Relaxed structures: Sn2Pb3Si3

Biaxial strain was applied to Sn2Pb3Si3 in the (001) plane. Positive strain is tensile. Indices refer to the conventional cell of the ordered crystal (Pm). The atoms and the rest of the lattice relaxed, so that the only stress is the imposed one.

Sn2Pb3Si3 (Pm), -0.8% biaxial strain in the (001) plane, relaxed in PBE:
{"group": "Pm", "cell": {"a": 7.569, "b": 3.944, "c": 8.464, "beta": 90.18}, "sites": [["Pb", "1a", 0.5907, 0, 0.8745], ["Pb", "1b", 0.4348, 0.5, 0.6172], ["Pb", "1b", 0.8999, 0.5, 0.351], ["Si", "1a", 0.4445, 0, 0.1745], ["Si", "1a", 0.9498, 0, 0.8577], ["Si", "1b", 0.5369, 0.5, 0.3036], ["Sn", "1a", 0.0951, 0, 0.1379], ["Sn", "1b", 0.0483, 0.5, 0.6836]]}

Sn2Pb3Si3 (Pm), -1.6% biaxial strain in the (001) plane, relaxed in PBE:
{"group": "Pm", "cell": {"a": 7.508, "b": 3.912, "c": 8.53, "beta": 90.22}, "sites": [["Pb", "1a", 0.5877, 0, 0.8755], ["Pb", "1b", 0.4374, 0.5, 0.6152], ["Pb", "1b", 0.9017, 0.5, 0.3528], ["Si", "1a", 0.4445, 0, 0.1743], ["Si", "1a", 0.9486, 0, 0.858], ["Si", "1b", 0.5374, 0.5, 0.3033], ["Sn", "1a", 0.0936, 0, 0.1365], ["Sn", "1b", 0.0492, 0.5, 0.6844]]}

Sn2Pb3Si3 (Pm), -2.4% biaxial strain in the (001) plane, relaxed in PBE:
{"group": "Pm", "cell": {"a": 7.447, "b": 3.88, "c": 8.6, "beta": 90.26}, "sites": [["Pb", "1a", 0.5839, 0, 0.8758], ["Pb", "1b", 0.4402, 0.5, 0.6122], ["Pb", "1b", 0.9038, 0.5, 0.3555], ["Si", "1a", 0.4443, 0, 0.1735], ["Si", "1a", 0.9471, 0, 0.8589], ["Si", "1b", 0.5384, 0.5, 0.3021], ["Sn", "1a", 0.0916, 0, 0.1358], ["Sn", "1b", 0.0508, 0.5, 0.6861]]}

Sn2Pb3Si3 (Pm), -2.4% biaxial strain in the (001) plane, other dimensions held, relaxed in PBE:
{"group": "Pm", "cell": {"a": 7.447, "b": 3.88, "c": 8.395, "beta": 90.14}, "sites": [["Pb", "1a", 0.5868, 0, 0.8751], ["Pb", "1b", 0.4381, 0.5, 0.6149], ["Pb", "1b", 0.9016, 0.5, 0.3538], ["Si", "1a", 0.4432, 0, 0.1741], ["Si", "1a", 0.9471, 0, 0.8581], ["Si", "1b", 0.5389, 0.5, 0.3024], ["Sn", "1a", 0.0933, 0, 0.1375], ["Sn", "1b", 0.0511, 0.5, 0.684]]}
